NiZnGaAl (F-43m)

NiZnGaAl was derived from NiCuGaAl (F-43m) by replacing Cu by Zn.

We optimised the atoms and lattice with plane-wave r2SCAN in our DFT code, keeping the symmetry. For comparison we relaxed it with PBEsol (our DFT code).

Computing times, on virtual CPUs of a shared AMD EPYC server
Method | k-points | One run
r2SCAN (our DFT code) | 12×12×12 | 37 s on 1 CPU
PBEsol (our DFT code) | 12×12×12 | 26 s on 1 CPU
r2SCAN+rVV10 (our DFT code) | 12×12×12 | 23 s on 1 CPU
HSE06 (our DFT code) | 10×10×10 | 46 s on 4 CPUs
HSE12s (our DFT code) | 10×10×10 | 71 s on 4 CPUs
RPA@r2SCAN (VASP) | n/a | not given
PBEsol+DMFT (w2dynamics) | 18×18×18 | not given
One run is the wall time to compute the 4-atom cell from scratch, at fixed geometry with those k-points, plus any analysis of its bands, orbitals and charges, which differs between methods. The RPA's time for a cell covers about twenty starts of its program, on the primitive cell and several k-meshes, which count as one run. DMFT's k-points and times are for primitive cells, which can have fewer atoms, and one run covers its bands and all the iterations of its loop.

A machine-learned potential finds that this structure, once disturbed, distorts and gains at least 121 meV per atom. The properties listed below are for a state with no moment on Ni. The plasma energy is the unscreened one, from the bands' slopes on the Fermi surface, which was sampled on a fine grid of its own, and not on the k-mesh. It is not the plasmon's energy, which is shifted by transitions between bands. Among metals that have been measured, Drude fits to optical data mostly come within 10% of such values for simple and noble metals. They are up to about 40% lower for transition metals and their compounds, and lower still for strongly correlated ones. The product ρλ of resistivity and mean free path follows from the Fermi surface alone, which was sampled on a fine grid of its own, and not on the k-mesh. It assumes one mean free path λ for all electrons, and gives neither ρ nor λ by itself. The smaller it is, the less resistivity a thin film's or wire's surfaces add. As a guide to real films it is rough: among metals that have been measured, fits to resistivity against thickness match it for some, and are larger for most, at times tenfold.

The crystal is cubic, F-43m (No. 216), with a = 5.965 Å. Its sites are Al 4d (1/4, 1/4, 3/4); Ni 4a (0, 0, 0); Zn 4b (0, 0, 1/2); Ga 4c (1/4, 1/4, 1/4).

At 0 K, PBEsol finds it unstable against strain. The RPA's numerical error is about 5 meV per atom in a crystal with a clear gap and 15 in one without, or at times three times that, so it doesn't resolve smaller differences. Its formation energies count from magnetic elements whose own energies can be 0.1 to 0.2 eV per atom off. In RPA@r2SCAN (VASP), at the r2SCAN geometry, this crystal's formation energy from the elements is −0.042 eV/atom.

Formation energy (eV/atom): r2SCAN gives −0.058, PBEsol gives −0.088
Volume per atom (Å³): r2SCAN gives 13.27, PBEsol gives 13.27
Drude plasma energy (mean over directions), in eV: r2SCAN gives 6.48, PBEsol gives 6.78
Resistivity times mean free path, ρλ (mean over directions), in 10⁻¹⁶ Ω m²: r2SCAN gives 9.06, PBEsol gives 8.05

It has no band gap in r2SCAN. It has none in HSE06 or HSE12s either. Dynamical mean-field theory (PBEsol+DMFT in w2dynamics; U = 8.5 eV and J = 0.93 eV on Ni d) describes the paramagnet at 600 K. Such results depend on U and J. The paramagnet is a Fermi liquid. It has a mass enhancement of 1.1 and no large unscreened d moment.